ScFe2P2 (P4/nmm)

The starting structure is that of NdRh2P2 (P4/nmm), with Rh replaced by Fe, and Nd replaced by Sc.

VASP relaxed the atoms and the lattice in PBE, with PBE PAW potentials (P, Sc_sv, Fe_pv), a 520 eV cutoff, Gaussian smearing of 0.1 eV and 7×7×3 k-points along the computed cell's own vectors. The spins are collinear and spin–orbit coupling is left out, so no moment has an orbital part. An atom's moment is the part within a sphere round it, so the atoms' moments needn't add up to the cell's.

Computing times, on virtual CPUs of a shared Intel Xeon server
Method | k-points | Work | Runs | Total CPU time
PBE (VASP) | 7×7×3 | 1 cell of 10 atoms, relaxed | 5 | 2.3 h
A total includes any relaxation, mostly from another method's geometry, and further runs for band edges, spin states, other properties or references, whose cells and meshes can differ.

The PBE formation energy is against the pure elements, each relaxed by the same method, and has no fitted corrections. In a test on known compounds, such values lay typically 0.05 eV per atom from measured enthalpies, and over 0.18 in one case of ten. It doesn't show whether the crystal is stable against other compounds.

Net spin moment of the 10-atom cell: PBE gives 0.00 μB
Formation energy: PBE gives −0.849 eV/atom
Volume: PBE gives 13.07 Å³ per atom

In PBE the state given has no atom with a moment of 0.1 μB or more, and no gap or one of under 0.1 eV. Its spins started with sizes of 3 μB on Fe. The crystal was first relaxed from a start with parallel spins, and two other patterns of signs were then tried at that geometry. Both ended with much the same moments as the first. An order that wasn't tried may lie lower. The relaxation kept the symmetry of the atoms and their starting spins. Any distortions of under 0.02 Å were then averaged out.

The crystal is tetragonal, P4/nmm (No. 129, origin choice 1), with a = 3.836 Å, c = 8.881 Å. These and the sites are of the conventional cell, and the computed one has 10 atoms.

Element | Site | Position | Spin moment in PBE (μB)
P | 2b | 0, 0, 1/2 | 0.00
P | 2c | 1/2, 0, 0.1308 | 0.00
Sc | 2c | 0, 1/2, 0.2591 | 0.00
Fe | 2a | 0, 0, 0 | 0.00
Fe | 2c | 1/2, 0, 0.3771 | 0.00